Computed properties of YScGaN3 (Cm)

The starting structure is that of ScN (Fm-3m), with 1/3 of the Sc replaced by Ga and 1/3 of the Sc replaced by Y in one ordered arrangement.

Method
Structure relaxed by PBEsol in the program VASP. Relaxed separately: the machine-learned potential PET-OMAD-S.

Computing times, on virtual CPUs of a shared server
Method | k-points | One run
PBEsol (VASP) | 8×4×8 | 6.2 min on 2 CPUs
PET-OMAD-S | n/a | under 1 s on 1 CPU
One run is the wall time to compute the 12-atom cell from scratch, at fixed geometry with those k-points, plus any analysis of its bands, orbitals and charges, which differs between methods.

Structure
The crystal is monoclinic (Cm). Its primitive cell in extended XYZ format, in Å:
12
Lattice="-3.2088 0 0 0 -1.3938 6.1821 1.6044 7.1622 0" pbc="T T T"
N -1.604 3.549 5.775
N 0 1.65 3.586
N 0 6.029 4.676
N -1.604 -0.265 1.342
N -1.604 4.172 2.635
N 0 2.478 0.673
Sc 0 3.841 4.14
Sc -1.604 2.028 2.087
Ga -1.604 5.54 6.109
Ga 0 4.457 0.993
Y -1.604 1.166 5.225
Y -1.604 6.431 2.942

Y has 6 N at 2.28 to 2.47 Å; Sc has 6 N at 2.19 to 2.41 Å.

Stability
At 0 K, PET-OMAD-S finds no imaginary vibration in a supercell of 24 atoms.

Properties
Property | Method and value
Band gap (eV) | PBEsol gives 0.68
Formation energy (eV/atom) | PBEsol gives −1.295, PET-OMAD-S gives −1.298
Volume per atom (Å³) | PBEsol gives 11.84, PET-OMAD-S gives 11.82
Bulk modulus (GPa) | PET-OMAD-S gives 168
Harmonic-mean electron mass (m_e) | PBEsol gives 0.266
Harmonic-mean hole mass (m_e) | PBEsol gives 0.36

In PBEsol the gap is indirect; the valence edge is mainly N p; the conduction edge is mainly Y d and Sc d.